Crystal record: Ta2CrMoP4 (Pm)

Ta2CrMoP4 was modelled from Ta2WMoP4 (Pm; itself made from WP by substitution) by replacing W by Cr.

Method
The geometry is from PBE (VASP, 500 eV cutoff) under symmetry constraints. Values from the machine-learned potential PET-OMat-S follow a separate relaxation.

Computing times, on virtual CPUs of a shared server
Method | k-points | One run
PBE (VASP) | 6×11×6 | 2.5 min on 2 CPUs
r2SCAN (VASP) | 6×11×6 | 2.7 min on 4 CPUs
PET-OMat-S | n/a | under 1 s on 1 CPU
One run is the wall time to compute the 8-atom cell from scratch, at fixed geometry with those k-points, plus any analysis of its bands, orbitals and charges, which differs between methods.

The density of states is a broadened average over interpolated bands, and can be 20% or more from the value at the Fermi level itself. The properties listed below are for a state without spin. A further run found that under PBE a magnetic state lies lower, so the missing moment comes from the set-up and isn't that functional's prediction. The formation energy's elemental references include orthorhombic P.

Structure
The crystal is monoclinic (Pm). Its primitive cell in POSCAR format:
Ta2CrMoP4
1.0
5.7288 0 0.0104
0 3.3128 0
0.0112 0 6.2943
P Mo Ta Cr
4 1 2 1
Direct
0.2908 0.5 0.58
0.6913 0 0.4379
0.8257 0.5 0.925
0.1879 0 0.0615
0.492 0.5 0.1892
0.9918 0.5 0.3087
0.514 0 0.8094
0.0066 0 0.6883

Properties
Property | PBE | PET-OMat-S
Formation energy (eV/atom) | −0.650 | −0.637
Volume per atom (Å³) | 14.93 | 15.02
Bulk modulus (GPa) | n/a | 141
Density of states at E_F (states/eV per atom) | 0.55 | n/a

It has no band gap in PBE, and the states at the Fermi level are mainly Cr d, Ta d and Mo d.

Stability
At 0 K, PET-OMat-S finds it unstable, with imaginary vibration in a supercell of 16 atoms (down to 26i cm⁻¹).